CaMgNi2In4 (Amm2)

The starting structure is a calculated one from the Open Quantum Materials Database.

How was it computed?
Our DFT code relaxed the cell in r2SCAN, with our DFT code's soft PAW datasets, plane waves to 500 eV, Gaussian smearing of 0.1 eV. That geometry also served for the hybrid HSE06 (our DFT code). A copy was also relaxed with PBEsol (our DFT code) and the machine-learned potential PET-OMat-S.

Computing times, on virtual CPUs of a shared AMD EPYC server
Method | k-points | One run
r2SCAN (our DFT code) | 5×10×10 | 92 s on 2 CPUs
r2SCAN (VASP) | 5×10×10 | not given
PBEsol (our DFT code) | 5×10×10 | 1.7 min on 1 CPU
r2SCAN+rVV10 (our DFT code) | 5×10×10 | 2.7 min on 2 CPUs
HSE06 (our DFT code) | 5×10×10 | 68 s on 12 CPUs
PET-OMat-S | n/a | under 1 s on 1 CPU
One run is the wall time to compute the 8-atom cell from scratch, at fixed geometry with those k-points, plus any analysis of its bands, orbitals and charges, which differs between methods.

The properties listed below are for a state with no moment on Ni. HSE06 tends to make a metal's bands too wide and its moments too large, so a GGA is often nearer to measurement. The density of states is a broadened average over interpolated bands, and can be 20% or more from the value at the Fermi level itself.

What does the calculation predict?
Formation energy (eV/atom): r2SCAN gives −0.306, PBEsol gives −0.292, PET-OMat-S gives −0.252
Volume per atom (Å³): r2SCAN gives 20.18, PBEsol gives 19.76, PET-OMat-S gives 20.69
Bulk modulus (GPa): PBEsol gives 72, PET-OMat-S gives 63
Density of states at E_F (states/eV per atom): r2SCAN gives 0.40, HSE06 gives 0.33, PBEsol gives 0.42
Shear modulus (GPa): PBEsol gives 32, PET-OMat-S gives 24
Debye temperature from elasticity (K): PBEsol gives 268, PET-OMat-S gives 235
Highest phonon at Γ (cm⁻¹): PBEsol gives 206, PET-OMat-S gives 199

It has no band gap in r2SCAN, and the states at the Fermi level are mainly In p and Ni d. It has none in HSE06 either.

What is known of its stability?
At 0 K, PBEsol finds no imaginary vibration at the zone centre.

Where are the atoms?
data_CaMgNi2In4
_symmetry_space_group_name_H-M 'Amm2'
_symmetry_Int_Tables_number 38
_cell_length_a 7.536
_cell_length_b 4.261
_cell_length_c 10.055
_cell_angle_alpha 90
_cell_angle_beta 90
_cell_angle_gamma 90
loop_
_atom_site_label
_atom_site_fract_x
_atom_site_fract_y
_atom_site_fract_z
Mg1 0.5 0 0.1233
Ca1 0 0 0.9989
Ni1 0 0 0.2802
Ni2 0.5 0 0.8477
In1 0.2039 0 0.7077
In2 0.3063 0 0.4129